Relaxed structures: Zn3S2Se

In Zn3S2Se at 3 GPa, every Zn atom was replaced by Mg, Cd or Hg. Each began in the structure of Zn3S2Se, and the atoms and the lattice relaxed at 3 GPa within its symmetry.

Zn3S2Se (P3m1), at 3 GPa, relaxed in PBEsol+U (VASP):
{"group": "P3m1", "cell": {"a": 3.752, "c": 9.197}, "sites": [["S", "1b", "1/3", "2/3", 0.0875], ["S", "1c", "2/3", "1/3", 0.4107], ["Se", "1a", 0, 0, 0.7522], ["Zn", "1a", 0, 0, 0.0106], ["Zn", "1b", "1/3", "2/3", 0.3335], ["Zn", "1c", "2/3", "1/3", 0.6555]]}

Zn3S2Se (P3m1), at 3 GPa, relaxed in PBE (CP2K):
{"group": "P3m1", "cell": {"a": 3.872, "c": 9.494}, "sites": [["S", "1b", "1/3", "2/3", 0.0874], ["S", "1c", "2/3", "1/3", 0.411], ["Se", "1a", 0, 0, 0.752], ["Zn", "1a", 0, 0, 0.0102], ["Zn", "1b", "1/3", "2/3", 0.3335], ["Zn", "1c", "2/3", "1/3", 0.6559]]}

Mg3S2Se (P3m1), at 3 GPa, relaxed in PBEsol (ABINIT):
{"group": "P3m1", "cell": {"a": 3.993, "c": 9.805}, "sites": [["Mg", "1a", 0, 0, 0.0101], ["Mg", "1b", "1/3", "2/3", 0.3331], ["Mg", "1c", "2/3", "1/3", 0.6561], ["S", "1b", "1/3", "2/3", 0.0874], ["S", "1c", "2/3", "1/3", 0.4105], ["Se", "1a", 0, 0, 0.7528]]}

Mg3S2Se (P3m1), at 3 GPa, relaxed in PBEsol+U (VASP):
{"group": "P3m1", "cell": {"a": 3.992, "c": 9.797}, "sites": [["Mg", "1a", 0, 0, 0.0103], ["Mg", "1b", "1/3", "2/3", 0.3332], ["Mg", "1c", "2/3", "1/3", 0.6561], ["S", "1b", "1/3", "2/3", 0.0873], ["S", "1c", "2/3", "1/3", 0.4103], ["Se", "1a", 0, 0, 0.7528]]}

Cd3S2Se (P3m1), at 3 GPa, relaxed in PBEsol (ABINIT):
{"group": "P3m1", "cell": {"a": 4.114, "c": 10.094}, "sites": [["Cd", "1a", 0, 0, 0.0097], ["Cd", "1b", "1/3", "2/3", 0.3336], ["Cd", "1c", "2/3", "1/3", 0.6563], ["S", "1b", "1/3", "2/3", 0.0868], ["S", "1c", "2/3", "1/3", 0.4106], ["Se", "1a", 0, 0, 0.7531]]}

Cd3S2Se (P3m1), at 3 GPa, relaxed in PBEsol+U (VASP):
{"group": "P3m1", "cell": {"a": 4.118, "c": 10.105}, "sites": [["Cd", "1a", 0, 0, 0.0096], ["Cd", "1b", "1/3", "2/3", 0.3336], ["Cd", "1c", "2/3", "1/3", 0.6564], ["S", "1b", "1/3", "2/3", 0.0868], ["S", "1c", "2/3", "1/3", 0.4107], ["Se", "1a", 0, 0, 0.7531]]}

Cd3S2Se (P3m1), at 3 GPa, relaxed in PBE (CP2K):
{"group": "P3m1", "cell": {"a": 4.192, "c": 10.288}, "sites": [["Cd", "1a", 0, 0, 0.0095], ["Cd", "1b", "1/3", "2/3", 0.3334], ["Cd", "1c", "2/3", "1/3", 0.6565], ["S", "1b", "1/3", "2/3", 0.0869], ["S", "1c", "2/3", "1/3", 0.4108], ["Se", "1a", 0, 0, 0.7528]]}

Hg3S2Se (P3m1), at 3 GPa, relaxed in PBEsol (ABINIT):
{"group": "P3m1", "cell": {"a": 4.152, "c": 10.201}, "sites": [["Hg", "1a", 0, 0, 0.0099], ["Hg", "1b", "1/3", "2/3", 0.3337], ["Hg", "1c", "2/3", "1/3", 0.6554], ["S", "1b", "1/3", "2/3", 0.0868], ["S", "1c", "2/3", "1/3", 0.4108], ["Se", "1a", 0, 0, 0.7534]]}

Hg3S2Se (P3m1), at 3 GPa, relaxed in PBEsol+U (VASP):
{"group": "P3m1", "cell": {"a": 4.154, "c": 10.208}, "sites": [["Hg", "1a", 0, 0, 0.0098], ["Hg", "1b", "1/3", "2/3", 0.3336], ["Hg", "1c", "2/3", "1/3", 0.6555], ["S", "1b", "1/3", "2/3", 0.0868], ["S", "1c", "2/3", "1/3", 0.4108], ["Se", "1a", 0, 0, 0.7534]]}

Hg3S2Se (P3m1), at 3 GPa, relaxed in PBE (CP2K):
{"group": "P3m1", "cell": {"a": 4.233, "c": 10.402}, "sites": [["Hg", "1a", 0, 0, 0.0098], ["Hg", "1b", "1/3", "2/3", 0.3335], ["Hg", "1c", "2/3", "1/3", 0.6556], ["S", "1b", "1/3", "2/3", 0.0869], ["S", "1c", "2/3", "1/3", 0.4109], ["Se", "1a", 0, 0, 0.7533]]}
